Relaxed structures: Ag8Cu4Al15In

A second In atom was put on Al sites at different distances from the first, in In-doped Ag2CuAl4. All runs used one cell of 28 atoms, in which the atoms and the lattice relaxed.

Ag8Cu4Al15In (R3m), relaxed in r2SCAN:
{"group": "R3m", "cell": {"a": 5.825, "c": 45.283}, "sites": [["Ag", "3a", 0, 0, 0.1418], ["Ag", "3a", 0, 0, 0.5744], ["Ag", "9b", 0.0002, 0.5001, 0.1413], ["Ag", "9b", 0.0038, 0.5019, 0.5723], ["Al", "3a", 0, 0, 0.4259], ["Al", "3a", 0, 0, 0.712], ["Al", "3a", 0, 0, 0.8569], ["Al", "9b", 0.1672, 0.3343, 0.0429], ["Al", "9b", 0.1672, 0.3344, 0.6236], ["Al", "9b", 0.1675, 0.335, 0.1907], ["Al", "9b", 0.168, 0.3361, 0.7597], ["Cu", "3a", 0, 0, 0.0002], ["Cu", "9b", 0.1815, 0.3631, 0.3352], ["In", "3a", 0, 0, 0.2916]]}

Ag8Cu4Al15In (R3m), relaxed in PBEsol:
{"group": "R3m", "cell": {"a": 5.831, "c": 44.825}, "sites": [["Ag", "3a", 0, 0, 0.1421], ["Ag", "3a", 0, 0, 0.5742], ["Ag", "9b", 0.0002, 0.5001, 0.1416], ["Ag", "9b", 0.0037, 0.5019, 0.5723], ["Al", "3a", 0, 0, 0.4263], ["Al", "3a", 0, 0, 0.7121], ["Al", "3a", 0, 0, 0.857], ["Al", "9b", 0.1673, 0.3346, 0.6232], ["Al", "9b", 0.1674, 0.3348, 0.0426], ["Al", "9b", 0.1675, 0.3349, 0.1909], ["Al", "9b", 0.1683, 0.3366, 0.7601], ["Cu", "3a", 0, 0, 0.9999], ["Cu", "9b", 0.1826, 0.3652, 0.3349], ["In", "3a", 0, 0, 0.2917]]}

Ag4Cu2Al7In (Pm), close pair, relaxed in r2SCAN:
{"group": "Pm", "cell": {"a": 5.141, "b": 2.911, "c": 15.229, "beta": 96.83}, "sites": [["Ag", "1a", 0.1454, 0, 0.4248], ["Ag", "1a", 0.5787, 0, 0.7183], ["Ag", "1b", 0.069, 0.5, 0.7118], ["Ag", "1b", 0.6443, 0.5, 0.423], ["Al", "1a", 0.4226, 0, 0.2787], ["Al", "1a", 0.7102, 0, 0.1366], ["Al", "1a", 0.857, 0, 0.569], ["Al", "1b", 0.2107, 0.5, 0.1273], ["Al", "1b", 0.3624, 0.5, 0.5711], ["Al", "1b", 0.7847, 0.5, 0.8696], ["Al", "1b", 0.931, 0.5, 0.2803], ["Cu", "1a", 0.9632, 0, 0.005], ["Cu", "1b", 0.5369, 0.5, 0.0101], ["In", "1a", 0.2838, 0, 0.8743]]}

Ag4Cu2Al7In (Pm), close pair, relaxed in PBEsol:
{"group": "Pm", "cell": {"a": 5.149, "b": 2.91, "c": 15.069, "beta": 96.84}, "sites": [["Ag", "1a", 0.1456, 0, 0.4258], ["Ag", "1a", 0.5778, 0, 0.7179], ["Ag", "1b", 0.0685, 0.5, 0.7122], ["Ag", "1b", 0.6442, 0.5, 0.4238], ["Al", "1a", 0.4219, 0, 0.2798], ["Al", "1a", 0.7106, 0, 0.1367], ["Al", "1a", 0.8567, 0, 0.5696], ["Al", "1b", 0.2116, 0.5, 0.1256], ["Al", "1b", 0.3618, 0.5, 0.5716], ["Al", "1b", 0.7847, 0.5, 0.8678], ["Al", "1b", 0.9317, 0.5, 0.2817], ["Cu", "1a", 0.9611, 0, 0.004], ["Cu", "1b", 0.54, 0.5, 0.0092], ["In", "1a", 0.2838, 0, 0.8744]]}

Ag4Cu2Al7In (Cm), middle pair, relaxed in r2SCAN:
{"group": "Cm", "cell": {"a": 10.115, "b": 5.926, "c": 15.479, "beta": 102.75}, "sites": [["Ag", "2a", 0.3567, 0, 0.5723], ["Ag", "2a", 0.3571, 0.5, 0.5738], ["Ag", "2a", 0.427, 0, 0.2779], ["Ag", "2a", 0.4295, 0.5, 0.2833], ["Ag", "4b", 0.1072, 0.2497, 0.5747], ["Ag", "4b", 0.1764, 0.2475, 0.2833], ["Al", "2a", 0.0693, 0.5, 0.7179], ["Al", "2a", 0.0716, 0, 0.7204], ["Al", "2a", 0.1417, 0.5, 0.4276], ["Al", "2a", 0.142, 0, 0.4285], ["Al", "2a", 0.2125, 0, 0.1359], ["Al", "2a", 0.2875, 0, 0.8637], ["Al", "4b", 0.0398, 0.2517, 0.8703], ["Al", "4b", 0.3244, 0.2463, 0.7171], ["Al", "4b", 0.3924, 0.2491, 0.427], ["Al", "4b", 0.4609, 0.2513, 0.1289], ["Cu", "2a", 0.0178, 0, 0.0038], ["Cu", "2a", 0.4834, 0, 0.9941], ["Cu", "4b", 0.2505, 0.2105, 0.9992], ["In", "2a", 0.2095, 0.5, 0.1251], ["In", "2a", 0.2912, 0.5, 0.8748]]}

Ag4Cu2Al7In (Cm), middle pair, relaxed in PBEsol:
{"group": "Cm", "cell": {"a": 10.16, "b": 5.902, "c": 15.333, "beta": 102.78}, "sites": [["Ag", "2a", 0.3569, 0, 0.5713], ["Ag", "2a", 0.3574, 0.5, 0.5728], ["Ag", "2a", 0.4276, 0, 0.2784], ["Ag", "2a", 0.4299, 0.5, 0.2829], ["Ag", "4b", 0.1074, 0.2496, 0.574], ["Ag", "4b", 0.1768, 0.2481, 0.2835], ["Al", "2a", 0.0691, 0.5, 0.7169], ["Al", "2a", 0.0707, 0, 0.7191], ["Al", "2a", 0.1417, 0.5, 0.4274], ["Al", "2a", 0.1422, 0, 0.428], ["Al", "2a", 0.2132, 0, 0.1374], ["Al", "2a", 0.2867, 0, 0.8636], ["Al", "4b", 0.0402, 0.253, 0.8713], ["Al", "4b", 0.324, 0.2467, 0.7158], ["Al", "4b", 0.3927, 0.2495, 0.4264], ["Al", "4b", 0.4606, 0.2522, 0.1299], ["Cu", "2a", 0.019, 0, 0.0047], ["Cu", "2a", 0.481, 0, 0.995], ["Cu", "4b", 0.2503, 0.2107, 0.9998], ["In", "2a", 0.2082, 0.5, 0.125], ["In", "2a", 0.2924, 0.5, 0.8756]]}

Ag4Cu2Al7In (Cm), far pair, relaxed in r2SCAN:
{"group": "Cm", "cell": {"a": 10.063, "b": 5.924, "c": 15.561, "beta": 102.88}, "sites": [["Ag", "2a", 0.3565, 0, 0.5755], ["Ag", "2a", 0.3602, 0.5, 0.5804], ["Ag", "2a", 0.4225, 0, 0.2705], ["Ag", "2a", 0.4292, 0.5, 0.2841], ["Ag", "4b", 0.107, 0.246, 0.5813], ["Ag", "4b", 0.1763, 0.2415, 0.2773], ["Al", "2a", 0.0729, 0, 0.7241], ["Al", "2a", 0.0734, 0.5, 0.7237], ["Al", "2a", 0.1416, 0, 0.4296], ["Al", "2a", 0.2095, 0, 0.1261], ["Al", "2a", 0.2889, 0.5, 0.8718], ["Al", "2a", 0.2891, 0, 0.8645], ["Al", "4b", 0.0408, 0.2504, 0.8723], ["Al", "4b", 0.3249, 0.2514, 0.7226], ["Al", "4b", 0.3909, 0.2495, 0.428], ["Al", "4b", 0.4621, 0.2505, 0.1275], ["Cu", "2a", 0.4857, 0, 0.9942], ["Cu", "2a", 0.4992, 0.5, 0.9988], ["Cu", "4b", 0.258, 0.2252, 0.994], ["In", "2a", 0.1396, 0.5, 0.4276], ["In", "2a", 0.2118, 0.5, 0.1233]]}

Ag4Cu2Al7In (Cm), far pair, relaxed in PBEsol:
{"group": "Cm", "cell": {"a": 10.117, "b": 5.896, "c": 15.398, "beta": 102.83}, "sites": [["Ag", "2a", 0.3573, 0, 0.5747], ["Ag", "2a", 0.3613, 0.5, 0.5791], ["Ag", "2a", 0.4224, 0, 0.2717], ["Ag", "2a", 0.4295, 0.5, 0.2838], ["Ag", "4b", 0.1077, 0.2459, 0.5803], ["Ag", "4b", 0.1767, 0.2419, 0.2774], ["Al", "2a", 0.0721, 0, 0.7228], ["Al", "2a", 0.073, 0.5, 0.7224], ["Al", "2a", 0.1421, 0, 0.4289], ["Al", "2a", 0.2088, 0, 0.1271], ["Al", "2a", 0.2889, 0, 0.8643], ["Al", "2a", 0.2891, 0.5, 0.8723], ["Al", "4b", 0.0416, 0.2508, 0.8735], ["Al", "4b", 0.3246, 0.2517, 0.721], ["Al", "4b", 0.3914, 0.2494, 0.4275], ["Al", "4b", 0.4615, 0.2509, 0.1292], ["Cu", "2a", 0.4834, 0, 0.9951], ["Cu", "2a", 0.4979, 0.5, 0.9997], ["Cu", "4b", 0.2586, 0.2252, 0.9948], ["In", "2a", 0.1403, 0.5, 0.4272], ["In", "2a", 0.2101, 0.5, 0.1232]]}
